Relaxed structures: Au2SiP2

Hydrostatic pressure was applied to Au2SiP2. The atoms and the lattice relaxed at each pressure.

Au2SiP2 (Cmcm), unstable to distortion according to a learned potential, relaxed in r2SCAN:
{"group": "Cmcm", "cell": {"a": 3.161, "b": 11.237, "c": 11.106}, "sites": [["Au", "4a", 0, 0, 0], ["Au", "4c", 0, 0.2374, 0.75], ["P", "8f", 0, 0.202, 0.5448], ["Si", "4c", 0, 0.4608, 0.75]]}

Au2SiP2 (Cmcm), unstable to distortion according to a learned potential, relaxed in PBE:
{"group": "Cmcm", "cell": {"a": 3.173, "b": 11.289, "c": 11.178}, "sites": [["Au", "4a", 0, 0, 0], ["Au", "4c", 0, 0.2376, 0.75], ["P", "8f", 0, 0.2019, 0.5451], ["Si", "4c", 0, 0.463, 0.75]]}

Au2SiP2 (Cmcm), at 1.5 GPa, relaxed in r2SCAN:
{"group": "Cmcm", "cell": {"a": 3.135, "b": 11.185, "c": 11.068}, "sites": [["Au", "4a", 0, 0, 0], ["Au", "4c", 0, 0.2378, 0.75], ["P", "8f", 0, 0.202, 0.545], ["Si", "4c", 0, 0.4624, 0.75]]}

Au2SiP2 (Cmcm), at 1.5 GPa, relaxed in PBE:
{"group": "Cmcm", "cell": {"a": 3.144, "b": 11.231, "c": 11.14}, "sites": [["Au", "4a", 0, 0, 0], ["Au", "4c", 0, 0.2381, 0.75], ["P", "8f", 0, 0.202, 0.5454], ["Si", "4c", 0, 0.4649, 0.75]]}

Au2SiP2 (Cmcm), at 3 GPa, relaxed in r2SCAN:
{"group": "Cmcm", "cell": {"a": 3.112, "b": 11.139, "c": 11.034}, "sites": [["Au", "4a", 0, 0, 0], ["Au", "4c", 0, 0.2381, 0.75], ["P", "8f", 0, 0.2021, 0.5451], ["Si", "4c", 0, 0.4637, 0.75]]}

Au2SiP2 (Cmcm), at 3 GPa, relaxed in PBE:
{"group": "Cmcm", "cell": {"a": 3.118, "b": 11.179, "c": 11.104}, "sites": [["Au", "4a", 0, 0, 0], ["Au", "4c", 0, 0.2386, 0.75], ["P", "8f", 0, 0.202, 0.5456], ["Si", "4c", 0, 0.4665, 0.75]]}

Au2SiP2 (Cmcm), at 4.5 GPa, relaxed in r2SCAN:
{"group": "Cmcm", "cell": {"a": 3.09, "b": 11.093, "c": 11.002}, "sites": [["Au", "4a", 0, 0, 0], ["Au", "4c", 0, 0.2386, 0.75], ["P", "8f", 0, 0.2021, 0.5454], ["Si", "4c", 0, 0.4652, 0.75]]}

Au2SiP2 (Cmcm), at 4.5 GPa, relaxed in PBE:
{"group": "Cmcm", "cell": {"a": 3.094, "b": 11.128, "c": 11.073}, "sites": [["Au", "4a", 0, 0, 0], ["Au", "4c", 0, 0.2392, 0.75], ["P", "8f", 0, 0.2021, 0.5459], ["Si", "4c", 0, 0.4683, 0.75]]}
